Relaxed structures: SnO2

In SnO2, one O atom in 20 was replaced by N, F or P. All runs used one cell of 30 atoms, in which the atoms and the lattice relaxed.

N substituting for O in SnO2 (I41/amd), 1 in 20, spin-polarized, relaxed in r2SCAN:
30
Lattice="2.0013 6.0317 5.1037 -6.0072 2.0117 5.1037 -2.0013 -6.0317 5.1037" pbc="T T T"
Sn 0 0 0.005
O 0 0 2.078
Sn -0.004 2.006 2.553
O -2.001 1.953 3.019
O -4.008 2.024 4.64
O 0.007 2.011 4.634
Sn -2.007 -2.024 5.105
Sn -2 1.954 5.102
N -2.003 4.022 5.511
O -2 -4.024 5.579
O -2.003 -0.026 5.579
O -5.984 -2.003 7.187
O -2.024 -2.017 7.187
O -1.989 1.985 7.195
O -2.017 6.059 7.195
Sn -6.003 0.006 7.657
Sn -2.004 -0.01 7.663
Sn -2.003 4.022 7.651
O 0 0 8.135
O -4.006 0.058 8.123
O -4.009 4.026 8.128
O 0.003 4.018 8.128
O -6.014 0 9.738
O -1.999 -0.012 9.744
O -2.003 4.022 9.725
Sn -4.007 0.057 10.206
Sn -4.001 4.036 10.208
O -4.004 2.038 10.683
O -4.007 6.035 10.682
Sn -4.003 2.022 12.767

N substituting for O in SnO2 (I41/amd), 1 in 20, spin-polarized, relaxed in PBEsol:
30
Lattice="2.0076 6.0469 5.1264 -6.0276 2.0172 5.1264 -2.0076 -6.0469 5.1264" pbc="T T T"
Sn 0 0 0.005
O 0 0 2.081
Sn -0.005 2.012 2.564
O -2.008 1.957 3.042
O 0.007 2.025 4.649
O -4.022 2.042 4.654
Sn -2.014 -2.029 5.125
Sn -2.007 1.965 5.126
N -2.01 4.032 5.55
O -2.015 -4.034 5.611
O -2.008 -0.024 5.609
O -6.002 -2.008 7.209
O -2.033 -2.022 7.209
O -1.995 1.988 7.222
O -2.025 6.076 7.222
Sn -6.022 0.005 7.691
Sn -2.011 -0.011 7.696
Sn -2.01 4.032 7.683
O 0 0 8.179
O -4.019 0.06 8.168
O -4.024 4.037 8.171
O 0.004 4.027 8.171
O -6.034 -0.008 9.775
O -2.006 -0.024 9.781
O -2.01 4.032 9.758
Sn -4.021 0.052 10.253
Sn -4.013 4.046 10.252
O -4.019 2.041 10.735
O -4.013 6.051 10.737
Sn -4.017 2.028 12.823

F substituting for O in SnO2 (I41/amd), 1 in 20, relaxed in r2SCAN:
30
Lattice="2.0036 6.0332 5.1879 -6.0109 2.0111 5.1879 -2.0036 -6.0332 5.1879" pbc="T T T"
Sn 0 0 0.024
O 0 0 2.12
Sn 0.005 2.005 2.605
O -2.005 -2.009 3.125
O -2.015 1.936 3.066
O -4 1.996 4.7
O -0.02 2.046 4.703
Sn -2.007 1.885 5.14
Sn -1.985 -2.049 5.226
F -2.004 4.022 5.425
O -1.981 -4.037 5.698
O -1.968 -0.049 5.704
O -1.993 2.084 7.196
O -2.014 5.96 7.196
O -6.001 -2.001 7.318
O -2.013 -2.021 7.318
Sn -6.016 0.006 7.793
Sn -1.992 0 7.786
Sn -2.004 4.022 7.885
O 0 0 8.294
O -3.996 0.075 8.254
O -4.006 4.021 8.313
O -5.99 -0.034 9.891
O -2.011 0.015 9.888
O -2.004 4.022 9.947
Sn -4.004 0.126 10.328
Sn -4.026 4.06 10.413
O -4.043 2.06 10.892
O -4.03 6.048 10.886
Sn -4.019 2.011 12.974

F substituting for O in SnO2 (I41/amd), 1 in 20, relaxed in PBEsol:
30
Lattice="2.0094 6.0536 5.207 -6.0281 2.0178 5.207 -2.0094 -6.0536 5.207" pbc="T T T"
Sn 0 0 0.025
O 0 0 2.12
Sn 0.006 2.012 2.612
O -2.011 -2.016 3.14
O -2.02 1.94 3.084
O -4.011 2.004 4.712
O -0.019 2.056 4.712
Sn -1.993 -2.057 5.242
Sn -2.011 1.888 5.16
F -2.009 4.036 5.477
O -1.986 -4.051 5.725
O -1.971 -0.05 5.732
O -1.998 2.087 7.22
O -6.017 -2.007 7.337
O -2.021 -2.028 7.337
Sn -6.034 0.005 7.819
Sn -1.998 -0.002 7.816
Sn -2.009 4.036 7.906
O 0 0 8.332
O -4.008 0.078 8.291
O -4.017 4.034 8.347
O -6.009 -0.038 9.919
O -2.018 0.014 9.919
O -2.009 4.036 9.971
Sn -4.017 0.13 10.367
Sn -4.035 4.075 10.449
O -4.057 2.068 10.939
O -4.042 6.069 10.932
O -4.03 -0.07 12.427
Sn -4.03 2.02 13.023

P substituting for O in SnO2 (I41/amd), 1 in 20, spin-polarized, relaxed in r2SCAN:
30
Lattice="1.9931 6.2243 5.1031 -6.0101 2.0851 5.1031 -1.9931 -6.2243 5.1031" pbc="T T T"
Sn 0 0 0.02
O 0 0 2.065
Sn 0.01 2.038 2.56
O -1.991 1.865 2.996
O 0.029 1.898 4.638
O -4.02 1.96 4.652
Sn -2.012 -2.158 5.141
Sn -1.986 1.736 5.1
P -2.009 4.155 5.166
O -1.903 -4.164 5.589
O -2.063 -0.167 5.622
O -2.072 -2.124 7.239
O -5.931 -2.016 7.239
O -1.957 1.961 7.167
Sn -2.009 4.155 7.628
Sn -6.02 0.047 7.663
Sn -2.016 -0.042 7.692
O 0 0 8.144
O -4.019 0.22 8.099
O -0.006 4.104 8.16
O -4.011 4.205 8.16
O -6.039 0.187 9.741
O -2.009 4.155 9.714
O -1.99 0.125 9.755
Sn -4.024 0.349 10.203
Sn -3.998 4.243 10.244
O -3.948 2.252 10.725
O -4.107 6.25 10.692
O -4.053 0.124 12.27
Sn -3.994 2.127 12.795

P substituting for O in SnO2 (I41/amd), 1 in 20, spin-polarized, relaxed in PBEsol:
30
Lattice="1.9979 6.242 5.1177 -6.034 2.094 5.1177 -1.9979 -6.242 5.1177" pbc="T T T"
Sn 0 0 0.024
O 0 0 2.072
Sn 0.008 2.046 2.57
O -2 1.864 3.016
O 0.029 1.917 4.65
O -4.033 1.999 4.667
Sn -1.992 1.739 5.12
Sn -2.023 -2.169 5.151
P -2.018 4.168 5.168
O -1.921 -4.178 5.613
O -2.073 -0.171 5.641
O -1.966 1.964 7.184
O -2.09 -2.13 7.251
O -5.942 -2.018 7.251
Sn -2.018 4.168 7.637
Sn -6.042 0.048 7.687
Sn -2.025 -0.048 7.717
O -4.034 0.23 8.134
O 0 0 8.176
O -0.007 4.107 8.184
O -4.03 4.229 8.184
O -2.018 4.168 9.724
O -2.001 0.095 9.784
O -6.063 0.177 9.768
Sn -4.042 0.355 10.237
Sn -4.011 4.263 10.269
O -4.113 6.272 10.73
O -3.961 2.265 10.759
O -4.068 0.13 12.301
Sn -4.009 2.142 12.834
